Computed properties of Mg3Cd3Mn2O8 (Pmm2)

Mg3Cd3Mn2O8 was built from Mg3Cd3Zn2O8 (Pmm2; itself made from Mg3ZnO4 by substitution) by replacing Zn by Mn.

How was it computed?
PBE: plane-wave DFT (VASP), gave the structure
SevenNet-l3i5: machine-learned potential, relaxed for itself

Computing times, on virtual CPUs of a shared server
Method | k-points | One run
PBE (VASP) | 11×4×5 | 4.7 min on 12 CPUs
r2SCAN (VASP) | 11×4×5 | 15 min on 16 CPUs
SevenNet-l3i5 | n/a | 1.3 s on 1 CPU
One run is the wall time to compute the 16-atom cell from scratch, at fixed geometry with those k-points, plus any analysis of its bands, orbitals and charges, which differs between methods.

The density of states is a broadened average over interpolated bands, and can be 20% or more from the value at the Fermi level itself. PBE often misses the gap of magnetic compounds like this one. The formation energy's elemental references include antiferromagnetic fcc Mn. Bulk Mg3Cd3Mn2O8 was computed with parallel spins. At its relaxed geometry under PBE, one antiparallel start ends about 65 meV per magnetic atom lower, so the moment, gap and stability given are not the ground state's.

Where are the atoms?
The crystal is orthorhombic (Pmm2). Its primitive cell in POSCAR format:
Mg3Cd3Mn2O8
1.0
3.1577 0 0
0 9.0873 0
0 0 6.4548
O Mg Mn Cd
8 3 2 3
Direct
0 0.7618 0.0299
0.5 0 0.2583
0 0.2382 0.0299
0.5 0.5 0.27
0 0.7464 0.4721
0.5 0 0.7475
0 0.2536 0.4721
0.5 0.5 0.7182
0.5 0.2486 0.2555
0.5 0.7514 0.2555
0 0.5 0.4874
0 0 0.0108
0 0 0.4952
0 0.5 0.0032
0.5 0.2499 0.7471
0.5 0.7501 0.7471

What is known of its stability?
At 0 K, SevenNet-l3i5 finds no imaginary vibration in a supercell of 32 atoms.

What does the calculation predict?
Property | PBE | SevenNet-l3i5
Formation energy (eV/atom) | −1.675 | n/a
Spin moment per atom (μB) | 0.62 | n/a
Volume per atom (Å³) | 11.58 | 11.62
Bulk modulus (GPa) | n/a | 137
Density of states within 0.4 eV of E_F (states/eV per atom) | 0.08 | n/a

It has no band gap in PBE, and the states at the Fermi level are mainly Mn d and O p.